V2NiRu7Si6 (Fmm2)

V2NiRu7Si6 was modelled from VRu4Si3 (P4/mmm) by replacing 12.5% of the Ru by Ni in an ordered pattern.

Method
VASP relaxed the cell in PBEsol, with PBE PAW potentials (Si, V_sv, Ni, Ru_pv), a 500 eV cutoff, Gaussian smearing of 0.1 eV. A copy was also relaxed with the machine-learned potential PET-OMat-S.

Computing times, on virtual CPUs of a shared Intel Xeon server
Method | k-points | One run
PBEsol (VASP) | 6×6×6 | 2.4 min on 8 CPUs
PET-OMat-S | n/a | under 1 s on 1 CPU
One run is the wall time to compute the 16-atom cell from scratch, at fixed geometry with those k-points, plus any analysis of its bands, orbitals and charges, which differs between methods.

The properties listed below are for a state with no moment on Ni. The density of states is a broadened average over interpolated bands, and can be 20% or more from the value at the Fermi level itself.

Properties
Formation energy (eV/atom): PBEsol gives −0.600, PET-OMat-S gives −0.520
Volume per atom (Å³): PBEsol gives 12.36, PET-OMat-S gives 12.74
Bulk modulus (GPa): PET-OMat-S gives 229
Density of states within 0.4 eV of E_F (states/eV per atom): PBEsol gives 0.57

It has no band gap in PBEsol, and the states at the Fermi level are mainly V d and Ru d.

Stability
At 0 K, PET-OMat-S finds no imaginary vibration in a supercell of 64 atoms. Its PBEsol energy of mixing from VRu4Si3 and VNi4Si3 in the P4/mmm structure is +19 meV/atom.

Structure
The crystal is orthorhombic (Fmm2). Its primitive cell in POSCAR format:
V2NiRu7Si6
1.0
-4.0908 4.1018 0
-4.0908 -4.1018 0
4.0908 0 5.892
Si V Ni Ru
6 2 1 7
Direct
0.2523 0.2422 0.4945
0.7422 0.7523 0.4945
0.0075 0.5075 0.0008
0.4933 0.9933 0.0008
0.2514 0.7514 0.4989
0.7475 0.2475 0.4989
0.0139 0.9894 0.0033
0.4894 0.5139 0.0033
0.4027 0.9027 0.3054
0.8774 0.3774 0.2549
0.6319 0.1319 0.7637
0.1185 0.6185 0.737
0.8706 0.8706 0.2412
0.3706 0.3706 0.2412
0.1154 0.1154 0.7308
0.6154 0.6154 0.7308